Relaxed structures: La4Au2Zn3Ag3

In La4Au2Zn3Ag3, every Au atom was replaced by Pd or Pt. Each began in the structure of La4Au2Zn3Ag3, and the atoms and the lattice relaxed within its symmetry.

La4Au2Zn3Ag3 (Fmm2), relaxed in r2SCAN+D3(BJ)-ATM (our DFT code):
{"group": "Fmm2", "cell": {"a": 7.428, "b": 9.306, "c": 16.251}, "sites": [["Ag", "4a", 0, 0, 0.0886], ["Ag", "8c", 0, 0.2411, 0.6736], ["Au", "4a", 0, 0, 0.4224], ["Au", "4a", 0, 0, 0.9157], ["La", "8b", 0.25, 0.25, 0.0001], ["La", "8d", 0.2474, 0, 0.259], ["Zn", "4a", 0, 0, 0.5866], ["Zn", "8c", 0, 0.2478, 0.3381]]}

La4Au2Zn3Ag3 (Fmm2), relaxed in SCAN+rVV10 (VASP):
{"group": "Fmm2", "cell": {"a": 7.539, "b": 9.215, "c": 16.038}, "sites": [["Ag", "4a", 0, 0, 0.0884], ["Ag", "8c", 0, 0.2403, 0.6737], ["Au", "4a", 0, 0, 0.4215], ["Au", "4a", 0, 0, 0.9152], ["La", "8b", 0.25, 0.25, 0.4997], ["La", "8d", 0.2471, 0, 0.2595], ["Zn", "4a", 0, 0, 0.5856], ["Zn", "8c", 0, 0.2492, 0.3392]]}

La4Pd2Zn3Ag3 (Fmm2), relaxed in PBEsol (our DFT code):
{"group": "Fmm2", "cell": {"a": 7.418, "b": 9.192, "c": 15.773}, "sites": [["Ag", "4a", 0, 0, 0.0873], ["Ag", "8c", 0, 0.2421, 0.673], ["La", "8b", 0.25, 0.25, 0.4982], ["La", "8d", 0.2488, 0, 0.2635], ["Pd", "4a", 0, 0, 0.4207], ["Pd", "4a", 0, 0, 0.9129], ["Zn", "4a", 0, 0, 0.5854], ["Zn", "8c", 0, 0.248, 0.3395]]}

La4Pd2Zn3Ag3 (Fmm2), relaxed in SCAN+rVV10 (VASP):
{"group": "Fmm2", "cell": {"a": 7.613, "b": 9.189, "c": 15.729}, "sites": [["Ag", "4a", 0, 0, 0.0875], ["Ag", "8c", 0, 0.2412, 0.6729], ["La", "8b", 0.25, 0.25, 0.4977], ["La", "8d", 0.2488, 0, 0.264], ["Pd", "4a", 0, 0, 0.4206], ["Pd", "4a", 0, 0, 0.9125], ["Zn", "4a", 0, 0, 0.5854], ["Zn", "8c", 0, 0.2483, 0.3398]]}

La4Pd2Zn3Ag3 (Fmm2), relaxed in HSE06 (our DFT code):
{"group": "Fmm2", "cell": {"a": 7.611, "b": 9.389, "c": 16.005}, "sites": [["Ag", "4a", 0, 0, 0.0873], ["Ag", "8c", 0, 0.2422, 0.6726], ["La", "8b", 0.25, 0.25, 0.4968], ["La", "8d", 0.2492, 0, 0.2659], ["Pd", "4a", 0, 0, 0.42], ["Pd", "4a", 0, 0, 0.9121], ["Zn", "4a", 0, 0, 0.5846], ["Zn", "8c", 0, 0.2477, 0.34]]}

La4Pt2Zn3Ag3 (Fmm2), relaxed in PBEsol (our DFT code):
{"group": "Fmm2", "cell": {"a": 7.487, "b": 9.13, "c": 15.773}, "sites": [["Ag", "4a", 0, 0, 0.0878], ["Ag", "8c", 0, 0.2417, 0.6732], ["La", "8b", 0.25, 0.25, 0.4962], ["La", "8d", 0.2491, 0, 0.2658], ["Pt", "4a", 0, 0, 0.421], ["Pt", "4a", 0, 0, 0.9126], ["Zn", "4a", 0, 0, 0.5853], ["Zn", "8c", 0, 0.2476, 0.339]]}

La4Pt2Zn3Ag3 (Fmm2), relaxed in r2SCAN+D3(BJ)-ATM (our DFT code):
{"group": "Fmm2", "cell": {"a": 7.646, "b": 9.18, "c": 15.816}, "sites": [["Ag", "4a", 0, 0, 0.088], ["Ag", "8c", 0, 0.2411, 0.6731], ["La", "8b", 0.25, 0.25, 0.4958], ["La", "8d", 0.2493, 0, 0.2664], ["Pt", "4a", 0, 0, 0.4209], ["Pt", "4a", 0, 0, 0.912], ["Zn", "4a", 0, 0, 0.5848], ["Zn", "8c", 0, 0.2472, 0.3393]]}

La4Pt2Zn3Ag3 (Fmm2), relaxed in SCAN+rVV10 (VASP):
{"group": "Fmm2", "cell": {"a": 7.681, "b": 9.09, "c": 15.721}, "sites": [["Ag", "4a", 0, 0, 0.0871], ["Ag", "8c", 0, 0.2406, 0.6734], ["La", "8b", 0.25, 0.25, 0.4957], ["La", "8d", 0.2494, 0, 0.2666], ["Pt", "4a", 0, 0, 0.4206], ["Pt", "4a", 0, 0, 0.9112], ["Zn", "4a", 0, 0, 0.5836], ["Zn", "8c", 0, 0.2469, 0.3403]]}

La4Pt2Zn3Ag3 (Fmm2), relaxed in HSE06 (our DFT code):
{"group": "Fmm2", "cell": {"a": 7.672, "b": 9.303, "c": 16.019}, "sites": [["Ag", "4a", 0, 0, 0.0872], ["Ag", "8c", 0, 0.2416, 0.6731], ["La", "8b", 0.25, 0.25, 0.4944], ["La", "8d", 0.2496, 0, 0.2689], ["Pt", "4a", 0, 0, 0.42], ["Pt", "4a", 0, 0, 0.9115], ["Zn", "4a", 0, 0, 0.5837], ["Zn", "8c", 0, 0.2472, 0.3398]]}
